Computed properties of Ni3Au3Sn2 (Pm)

Ni3Au3Sn2 was built from Ni3Cu3Sn2 (Pm; itself made from Cu3Sn by substitution) by replacing Cu by Au.

Method
We optimised the atoms and lattice with plane-wave PBEsol, keeping the symmetry.

Computing times, on virtual CPUs of a shared Intel Xeon (Granite Rapids) server
Method | k-points | One run
PBEsol | 8×8×7 | 2.1 min on 6 CPUs
r2SCAN | 8×8×7 | 5.7 min on 6 CPUs
One run is the wall time to compute the 8-atom cell from scratch, at fixed geometry with those k-points, plus any analysis of its bands, orbitals and charges, which differs between methods.

The density of states is a broadened average over interpolated bands, and can be 20% or more from the value at the Fermi level itself. The properties listed below are for a state with no moment on Ni.

Structure
The crystal is monoclinic (Pm). Its primitive cell in POSCAR format:
Ni3Au3Sn2
1.0
5.4489 0 0.0957
0 4.2323 0
0.1087 0 5.4354
Ni Au Sn
3 3 2
Direct
0.6539 0.5 0.0024
0.2272 0.5 0.2583
0.7878 0 0.7125
0.9039 0 0.1941
0.0823 0.5 0.7986
0.2832 0 0.5357
0.6602 0.5 0.4798
0.4013 0 0.0184

Properties
Property | PBEsol
Formation energy (eV/atom) | −0.091
Volume per atom (Å³) | 15.66
Density of states at E_F (states/eV per atom) | 0.48

It has no band gap in PBEsol. The machine-learned potential MACE-MPA-0 has no result, as it relaxes the crystal to another structure.